Magnetic moments of Ag3MnAs2O8 (C2/c)

The starting structure is that of Na3FeP2O8 (C2/c), with Fe replaced by Mn, Na replaced by Ag, and P replaced by As.

VASP relaxed the atoms and the lattice in PBE+U, with PBE PAW potentials (O, Mn_pv, As, Ag), a 520 eV cutoff, Gaussian smearing of 0.05 eV, U = 3.9 eV on Mn d and 5×5×2 k-points along the computed cell's own vectors. r2SCAN was run once at that geometry, with no U, from the same starting spins. The spins are collinear and spin–orbit coupling is left out, so no moment has an orbital part. An atom's moment is the part within a sphere round it, so the atoms' moments needn't add up to the cell's. In a test, such moments on V to Ni lay typically 0.2 to 0.4 μB from measured ordered moments. In a test, a search of spin orders like the one below ended with antiparallel spins for three in four known antiferromagnets, and with parallel ones for seven in eight ferromagnets.

Computing times, on virtual CPUs of a shared Intel Xeon server
Method | k-points | Work | Runs | Total CPU time
PBE+U (VASP) | 5×5×2 | 1 cell of 28 atoms, relaxed | 5 | 4 h
r2SCAN (VASP) | 5×5×2 | 1 cell of 28 atoms, fixed geometry | 1 | 4.4 h
A total includes any relaxation, mostly from another method's geometry, and further runs for band edges, spin states, other properties or references, whose cells and meshes can differ.

The PBE+U formation energy is against the pure elements, each relaxed by the same method but with no U on Mn. It includes the fitted corrections of Wang et al. (2021) that the Materials Project uses: −0.687 eV for each O and −1.668 eV for each Mn. In a test on known compounds, such values lay typically 0.05 eV per atom from measured enthalpies, and over 0.18 in one case of ten. It doesn't show whether the crystal is stable against other compounds.

The crystal is monoclinic, C2/c (No. 15), with a = 9.664 Å, b = 5.122 Å, c = 15.503 Å, β = 97.3°. These and the sites are of the conventional cell, and the computed one has 28 atoms.

Element | Site | Position | Spin moment in PBE+U (μB) | Spin moment in r2SCAN (μB)
O | 8f | 0.1657, 0.1307, 0.0748 | −0.04 | −0.02
O | 8f | 0.4391, 0.2705, 0.1156 | 0.02 | 0.03
O | 8f | 0.1101, 0.3153, 0.4828 | −0.01 | 0.00
O | 8f | 0.1627, 0.3183, 0.3060 | 0.01 | 0.01
Mn | 4a | 0, 0, 0 | 3.92 | 3.78
As | 8f | 0.3335, 0.0038, 0.5991 | 0.01 | 0.02
Ag | 4e | 0, 0.0394, 3/4 | 0.00 | 0.00
Ag | 8f | 0.3441, 0.0093, 0.3346 | −0.01 | 0.00

Net spin moment of the 28-atom cell: PBE+U gives 8.00 μB, r2SCAN gives 8.00 μB
Formation energy: PBE+U gives −1.314 eV/atom
Volume: PBE+U gives 13.59 Å³ per atom

In PBE+U the state given has parallel spins, and a gap at the computed k-points. Its spins started with sizes of 5 μB on Mn. The crystal was first relaxed from a start with parallel spins, and one other pattern of signs was then tried at that geometry. The first state is the one given. The other had antiparallel spins that cancel, and lay within 1 meV per atom of Mn of it, above or below. So small a difference leaves the true order open. The relaxation kept the symmetry of the atoms and their starting spins. Any distortions of under 0.02 Å were then averaged out.